Relaxed structures: AgCuAl

One point defect at a time was put into AgCuAl: Ag-on-Al antisite; Ag-on-Cu antisite. The perfect cell has 27 atoms. Its lattice was held, and the atoms relaxed.

A neutral Ag-on-Al antisite in AgCuAl (P3m1), 27-atom cell, relaxed in PBEsol (GPAW):
{"group": "R3m", "cell": {"a": 8.436, "c": 19.181}, "sites": [["Ag", "3a", 0, 0, 0.0059], ["Ag", "9b", 0.1105, 0.5552, 0.2208], ["Ag", "9b", 0.1107, 0.5554, 0.5524], ["Ag", "9b", 0.1111, 0.2221, 0.2218], ["Al", "3a", 0, 0, 0.3396], ["Al", "3a", 0, 0, 0.672], ["Al", "18c", 0.0001, 0.3319, 0.0048], ["Cu", "9b", 0.2173, 0.4346, 0.7763], ["Cu", "9b", 0.2195, 0.4389, 0.107], ["Cu", "9b", 0.2212, 0.4423, 0.4396]]}

A neutral Ag-on-Cu antisite in AgCuAl (P3m1), 27-atom cell, relaxed in PBEsol (GPAW):
{"group": "R3m", "cell": {"a": 8.436, "c": 19.181}, "sites": [["Ag", "3a", 0, 0, 0.9967], ["Ag", "9b", 0.2208, 0.4417, 0.7788], ["Ag", "9b", 0.2222, 0.1111, 0.7767], ["Ag", "9b", 0.2222, 0.1111, 0.4428], ["Al", "9b", 0.1055, 0.5527, 0.5589], ["Al", "9b", 0.111, 0.2219, 0.2275], ["Al", "9b", 0.111, 0.2221, 0.5605], ["Cu", "3a", 0, 0, 0.3294], ["Cu", "3a", 0, 0, 0.6627], ["Cu", "18c", 0.0053, 0.3346, 0.3293]]}
